Computed properties of As2AlN3 (R3)

As2AlN3 was derived from In2AlN3 (R3; itself made from InN by substitution) by replacing In by Ga, then replacing Ga by As.

Method
The geometry is from PBEsol (VASP, 520 eV cutoff) under symmetry constraints. Values from the machine-learned potential PET-OMat-S follow a separate relaxation.

Computing times, on virtual CPUs of a shared server
Method | k-points | One run
PBEsol (VASP) | 7×7×7 | not given
r2SCAN (GPAW) | 7×7×7 | 8.3 min on 8 CPUs
PET-OMat-S | n/a | under 1 s on 1 CPU
One run is the wall time to compute the 12-atom cell from scratch, at fixed geometry with those k-points, plus any analysis of its bands, orbitals and charges, which differs between methods.

The cell's proportions changed by 22% as it relaxed. A machine-learned potential finds that this structure, once disturbed, distorts and gains at least 234 meV per atom. The density of states is a broadened average over interpolated bands, and can be 20% or more from the value at the Fermi level itself.

Structure
data_As2AlN3
_symmetry_space_group_name_H-M 'R3'
_symmetry_Int_Tables_number 146
_cell_length_a 6.185
_cell_length_b 6.185
_cell_length_c 14.227
_cell_angle_alpha 90
_cell_angle_beta 90
_cell_angle_gamma 120
loop_
_atom_site_label
_atom_site_fract_x
_atom_site_fract_y
_atom_site_fract_z
N1 0.0037 0.5783 0.0408
N2 0 0 0.5374
N3 0 0 0.1911
N4 0 0 0.8736
Al1 0 0 0.674
Al2 0 0 0.3303
As1 0.0134 0.662 0.1693
As2 0 0 0.0032

Stability
At 0 K, PET-OMat-S finds it unstable, with imaginary vibration at the zone centre (down to 362i cm⁻¹). In PBEsol it is unstable against its elements.

Properties
Formation energy (eV/atom): PBEsol gives 0.137, PET-OMat-S gives 0.208
Volume per atom (Å³): PBEsol gives 13.09, PET-OMat-S gives 13.61
Density of states within 0.4 eV of E_F (states/eV per atom): PBEsol gives 0.29

It has no band gap in PBEsol, and the states at the Fermi level are mainly As p and N p.